Relaxed structures: C4H8N10O8

Biaxial strain was applied to C4H8N10O8 in the (001) plane. Positive strain is tensile. The atoms and the rest of the lattice relaxed, so that the only stress is the imposed one.

C4H8N10O8 (P-1), -3% biaxial strain in the (001) plane, relaxed in r2SCAN+D3(BJ):
{"group": "P-1", "cell": {"a": 5.591, "b": 7.079, "c": 8.404, "alpha": 66.72, "beta": 89.37, "gamma": 66.82}, "sites": [["C", "2i", 0.1271, 0.4279, 0.4903], ["C", "2i", 0.3695, 0.3197, 0.6088], ["H", "2i", 0.0482, 0.8082, 0.9705], ["H", "2i", 0.0564, 0.8489, 0.7621], ["H", "2i", 0.2143, 0.5863, 0.926], ["H", "2i", 0.3324, 0.78, 0.8933], ["N", "2i", 0.1604, 0.3881, 0.3501], ["N", "2i", 0.1639, 0.7563, 0.8863], ["N", "2i", 0.3085, 0.2488, 0.885], ["N", "2i", 0.436, 0.3262, 0.7627], ["N", "2i", 0.4457, 0.7808, 0.4681], ["O", "2i", 0.1719, 0.1505, 0.871], ["O", "2i", 0.2054, 0.8821, 0.4365], ["O", "2i", 0.3244, 0.2788, 0.0226], ["O", "2i", 0.4189, 0.2588, 0.3663]]}

C4H8N10O8 (P-1), -3% biaxial strain in the (001) plane, relaxed in rVV10:
{"group": "P-1", "cell": {"a": 5.599, "b": 7.123, "c": 8.538, "alpha": 112.81, "beta": 90.31, "gamma": 113.03}, "sites": [["C", "2i", 0.3099, 0.6816, 0.6101], ["C", "2i", 0.4451, 0.5728, 0.491], ["H", "2i", 0.0979, 0.1526, 0.7679], ["H", "2i", 0.115, 0.7775, 0.1042], ["H", "2i", 0.1407, 0.1942, 0.9753], ["H", "2i", 0.1989, 0.4162, 0.9296], ["N", "2i", 0.079, 0.2458, 0.8903], ["N", "2i", 0.2222, 0.785, 0.5387], ["N", "2i", 0.2379, 0.6734, 0.7632], ["N", "2i", 0.4441, 0.7502, 0.8837], ["N", "2i", 0.452, 0.6128, 0.3516], ["O", "2i", 0.08, 0.8851, 0.5723], ["O", "2i", 0.318, 0.1525, 0.1316], ["O", "2i", 0.3232, 0.7427, 0.3654], ["O", "2i", 0.3974, 0.7193, 0.0214]]}

C4H8N10O8 (P-1), -1.5% biaxial strain in the (001) plane, relaxed in r2SCAN+D3(BJ):
{"group": "P-1", "cell": {"a": 5.672, "b": 7.183, "c": 8.34, "alpha": 64.82, "beta": 72.8, "gamma": 66.89}, "sites": [["C", "2i", 0.1242, 0.9178, 0.5119], ["C", "2i", 0.3656, 0.9248, 0.3973], ["H", "2i", 0.0346, 0.7716, 0.0424], ["H", "2i", 0.066, 0.6019, 0.2523], ["H", "2i", 0.2148, 0.5126, 0.08], ["H", "2i", 0.3224, 0.6779, 0.1121], ["N", "2i", 0.152, 0.7392, 0.6529], ["N", "2i", 0.1602, 0.6403, 0.1233], ["N", "2i", 0.3145, 0.1356, 0.1147], ["N", "2i", 0.4359, 0.0834, 0.2461], ["N", "2i", 0.4566, 0.2536, 0.5219], ["O", "2i", 0.1824, 0.0289, 0.1176], ["O", "2i", 0.2202, 0.3267, 0.5483], ["O", "2i", 0.3314, 0.3034, 0.9801], ["O", "2i", 0.4056, 0.6244, 0.6409]]}

C4H8N10O8 (P-1), -1.5% biaxial strain in the (001) plane, relaxed in rVV10:
{"group": "P-1", "cell": {"a": 5.679, "b": 7.233, "c": 8.461, "alpha": 100.84, "beta": 107.46, "gamma": 113.06}, "sites": [["C", "2i", 0.0418, 0.9174, 0.4886], ["C", "2i", 0.292, 0.9241, 0.6034], ["H", "2i", 0.0037, 0.6776, 0.8895], ["H", "2i", 0.1869, 0.2253, 0.0374], ["H", "2i", 0.272, 0.4865, 0.0787], ["H", "2i", 0.3306, 0.3911, 0.2476], ["N", "2i", 0.1099, 0.2605, 0.6517], ["N", "2i", 0.1964, 0.3571, 0.1203], ["N", "2i", 0.2985, 0.7479, 0.5272], ["N", "2i", 0.4494, 0.1357, 0.8841], ["N", "2i", 0.4795, 0.9163, 0.246], ["O", "2i", 0.0256, 0.6214, 0.3575], ["O", "2i", 0.2073, 0.0281, 0.8808], ["O", "2i", 0.3648, 0.6947, 0.9814], ["O", "2i", 0.4664, 0.6771, 0.5544]]}

C4H8N10O8 (P-1), +1.5% biaxial strain in the (001) plane, relaxed in r2SCAN+D3(BJ):
{"group": "P-1", "cell": {"a": 5.845, "b": 7.402, "c": 8.039, "alpha": 65.32, "beta": 73.06, "gamma": 66.88}, "sites": [["C", "2i", 0.1209, 0.9199, 0.5118], ["C", "2i", 0.3573, 0.9284, 0.3976], ["H", "2i", 0.0326, 0.7615, 0.0536], ["H", "2i", 0.0935, 0.5886, 0.2634], ["H", "2i", 0.2219, 0.515, 0.0772], ["H", "2i", 0.3235, 0.6792, 0.108], ["N", "2i", 0.1461, 0.7436, 0.6529], ["N", "2i", 0.1683, 0.6362, 0.1266], ["N", "2i", 0.315, 0.1428, 0.1074], ["N", "2i", 0.4276, 0.0853, 0.2481], ["N", "2i", 0.4715, 0.2476, 0.5214], ["O", "2i", 0.1894, 0.0429, 0.0998], ["O", "2i", 0.2419, 0.3199, 0.5473], ["O", "2i", 0.3346, 0.3079, 0.9743], ["O", "2i", 0.3925, 0.632, 0.6413]]}

C4H8N10O8 (P-1), +1.5% biaxial strain in the (001) plane, relaxed in rVV10:
{"group": "P-1", "cell": {"a": 5.852, "b": 7.453, "c": 8.089, "alpha": 100.68, "beta": 106.68, "gamma": 113.06}, "sites": [["C", "2i", 0.0393, 0.9188, 0.4879], ["C", "2i", 0.2841, 0.9247, 0.6007], ["H", "2i", 0.005, 0.6793, 0.8907], ["H", "2i", 0.2045, 0.2375, 0.0525], ["H", "2i", 0.2631, 0.4857, 0.0793], ["H", "2i", 0.3162, 0.407, 0.2636], ["N", "2i", 0.1142, 0.2566, 0.6527], ["N", "2i", 0.1942, 0.3626, 0.1274], ["N", "2i", 0.2833, 0.7496, 0.523], ["N", "2i", 0.4577, 0.1417, 0.8901], ["N", "2i", 0.4883, 0.9182, 0.2516], ["O", "2i", 0.0146, 0.6266, 0.3547], ["O", "2i", 0.231, 0.043, 0.9007], ["O", "2i", 0.3558, 0.6913, 0.978], ["O", "2i", 0.4421, 0.6771, 0.5473]]}

C4H8N10O8 (P-1), +3% biaxial strain in the (001) plane, relaxed in r2SCAN+D3(BJ):
{"group": "P-1", "cell": {"a": 5.931, "b": 7.512, "c": 7.909, "alpha": 65.41, "beta": 73.05, "gamma": 66.87}, "sites": [["C", "2i", 0.1195, 0.9212, 0.5113], ["C", "2i", 0.353, 0.9314, 0.3969], ["H", "2i", 0.0318, 0.755, 0.0608], ["H", "2i", 0.1091, 0.5791, 0.2686], ["H", "2i", 0.225, 0.5159, 0.0745], ["H", "2i", 0.3244, 0.6785, 0.1054], ["N", "2i", 0.1443, 0.7455, 0.6521], ["N", "2i", 0.1726, 0.6327, 0.1282], ["N", "2i", 0.3147, 0.1474, 0.1031], ["N", "2i", 0.4228, 0.0878, 0.2482], ["N", "2i", 0.4783, 0.2432, 0.5229], ["O", "2i", 0.1913, 0.0512, 0.0912], ["O", "2i", 0.252, 0.3142, 0.5496], ["O", "2i", 0.3369, 0.3105, 0.9701], ["O", "2i", 0.3873, 0.636, 0.64]]}

C4H8N10O8 (P-1), +3% biaxial strain in the (001) plane, relaxed in rVV10:
{"group": "P-1", "cell": {"a": 5.939, "b": 7.563, "c": 7.938, "alpha": 100.6, "beta": 106.58, "gamma": 113.03}, "sites": [["C", "2i", 0.0386, 0.9198, 0.4882], ["C", "2i", 0.2817, 0.9266, 0.6009], ["H", "2i", 0.0056, 0.6789, 0.8935], ["H", "2i", 0.2115, 0.2439, 0.0596], ["H", "2i", 0.2599, 0.4854, 0.0783], ["H", "2i", 0.3081, 0.4149, 0.2698], ["N", "2i", 0.1152, 0.2547, 0.6522], ["N", "2i", 0.1929, 0.3657, 0.1296], ["N", "2i", 0.2787, 0.7525, 0.5234], ["N", "2i", 0.4621, 0.1457, 0.8939], ["N", "2i", 0.4913, 0.9172, 0.2527], ["O", "2i", 0.0116, 0.6299, 0.3554], ["O", "2i", 0.2419, 0.0513, 0.91], ["O", "2i", 0.3507, 0.6891, 0.975], ["O", "2i", 0.4344, 0.6803, 0.5479]]}

C4H8N10O8 (P-1), +3% biaxial strain in the (001) plane, other dimensions held, relaxed in r2SCAN+D3(BJ):
{"group": "P-1", "cell": {"a": 5.936, "b": 7.514, "c": 8.231, "alpha": 64.5, "beta": 72.68, "gamma": 66.85}, "sites": [["C", "2i", 0.1195, 0.9211, 0.5116], ["C", "2i", 0.3526, 0.9307, 0.3986], ["H", "2i", 0.0275, 0.7596, 0.0506], ["H", "2i", 0.0886, 0.5928, 0.2587], ["H", "2i", 0.2199, 0.5167, 0.0791], ["H", "2i", 0.3133, 0.6852, 0.1037], ["N", "2i", 0.1445, 0.7459, 0.6515], ["N", "2i", 0.1625, 0.6389, 0.124], ["N", "2i", 0.3165, 0.1454, 0.111], ["N", "2i", 0.4232, 0.0871, 0.2512], ["N", "2i", 0.4786, 0.2438, 0.5214], ["O", "2i", 0.1943, 0.0472, 0.1016], ["O", "2i", 0.2525, 0.3151, 0.5481], ["O", "2i", 0.3386, 0.3098, 0.9803], ["O", "2i", 0.3872, 0.6359, 0.6402]]}

C4H8N10O8 (P-1), +3% biaxial strain in the (001) plane, other dimensions held, relaxed in rVV10:
{"group": "P-1", "cell": {"a": 5.943, "b": 7.563, "c": 8.293, "alpha": 101.06, "beta": 107.27, "gamma": 113.06}, "sites": [["C", "2i", 0.0386, 0.9198, 0.488], ["C", "2i", 0.2813, 0.9261, 0.5998], ["H", "2i", 0.0004, 0.6861, 0.8964], ["H", "2i", 0.2132, 0.2398, 0.0492], ["H", "2i", 0.2641, 0.4842, 0.0811], ["H", "2i", 0.3177, 0.4025, 0.2585], ["N", "2i", 0.1149, 0.2543, 0.6516], ["N", "2i", 0.1982, 0.3598, 0.1243], ["N", "2i", 0.2788, 0.7525, 0.5229], ["N", "2i", 0.4626, 0.1436, 0.8864], ["N", "2i", 0.4905, 0.9175, 0.2544], ["O", "2i", 0.0112, 0.63, 0.3553], ["O", "2i", 0.2406, 0.0473, 0.8985], ["O", "2i", 0.3482, 0.6903, 0.984], ["O", "2i", 0.4347, 0.6804, 0.548]]}
